Relaxed structures: TaNb3

The outermost plane of Nb on both faces of a (110) film of TaNb3 was replaced by Ag, W or Au. The film has 20 atoms in its cell. They relaxed, at the in-plane lattice that an earlier step gave it.

A (110) film of TaNb3, about 12 Å thick, relaxed in PBEsol (GPAW):
20
Lattice="6.5469 0 0 0 4.6294 0 0 0 22.2571" pbc="T T F"
Ta 1.637 0 6.612
Nb 4.91 0 6.61
Nb 0.003 2.315 6.59
Nb 3.27 2.315 6.59
Nb 3.274 0 8.816
Nb 6.546 0 8.816
Nb 1.637 2.315 8.812
Ta 4.91 2.315 8.813
Ta 1.637 0 11.129
Nb 4.91 0 11.129
Nb 0.004 2.315 11.129
Nb 3.269 2.315 11.129
Nb 3.274 0 13.441
Nb 6.546 0 13.441
Nb 1.637 2.315 13.445
Ta 4.91 2.315 13.444
Ta 1.637 0 15.645
Nb 4.91 0 15.647
Nb 0.003 2.315 15.667
Nb 3.27 2.315 15.667

A (110) film of TaNb3, about 12 Å thick, with Ag for the outermost Nb, relaxed in PBEsol (GPAW):
20
Lattice="6.5469 0 0 0 4.6294 0 0 0 22.0856" pbc="T T F"
Ag 0.048 2.315 6.426
Ag 3.225 2.315 6.426
Ag 4.91 0 6.456
Ta 1.637 0 6.737
Nb 1.637 2.315 8.748
Ta 4.91 2.315 8.715
Nb 3.275 0 8.802
Nb 6.545 0 8.802
Ta 1.637 0 11.043
Nb 4.91 0 11.043
Nb 3.279 2.315 11.043
Nb 6.541 2.315 11.043
Nb 3.275 0 13.284
Nb 6.545 0 13.284
Nb 1.637 2.315 13.338
Ta 4.91 2.315 13.37
Ta 1.637 0 15.349
Ag 4.91 0 15.629
Ag 0.048 2.315 15.66
Ag 3.225 2.315 15.66

A (110) film of TaNb3, about 12 Å thick, with W for the outermost Nb, relaxed in PBEsol (GPAW):
20
Lattice="6.5469 0 0 0 4.6294 0 0 0 22.0856" pbc="T T F"
Ta 1.637 0 6.479
W 4.91 0 6.616
W 3.338 2.315 6.602
W 6.483 2.315 6.602
Nb 0.002 0 8.72
Nb 3.271 0 8.72
Nb 1.637 2.315 8.699
Ta 4.91 2.315 8.735
Ta 1.637 0 11.043
Nb 4.91 0 11.043
Nb 0.014 2.315 11.043
Nb 3.26 2.315 11.043
Nb 0.002 0 13.365
Nb 3.271 0 13.365
Nb 1.637 2.315 13.386
Ta 4.91 2.315 13.35
W 4.91 0 15.469
W 3.338 2.315 15.484
W 6.483 2.315 15.484
Ta 1.637 0 15.607

A (110) film of TaNb3, about 12 Å thick, with Au for the outermost Nb, relaxed in PBEsol (GPAW):
20
Lattice="6.5469 0 0 0 4.6294 0 0 0 22.0856" pbc="T T F"
Au 4.91 0 6.509
Au 0.13 2.315 6.486
Au 3.143 2.315 6.486
Ta 1.637 0 6.605
Ta 4.91 2.315 8.656
Nb 0.032 0 8.787
Nb 3.242 0 8.787
Nb 1.637 2.315 8.812
Ta 1.637 0 11.043
Nb 4.91 0 11.043
Nb 3.3 2.315 11.043
Nb 6.52 2.315 11.043
Nb 0.032 0 13.299
Nb 3.242 0 13.299
Nb 1.637 2.315 13.274
Ta 4.91 2.315 13.429
Ta 1.637 0 15.481
Au 4.91 0 15.577
Au 0.13 2.315 15.599
Au 3.143 2.315 15.599
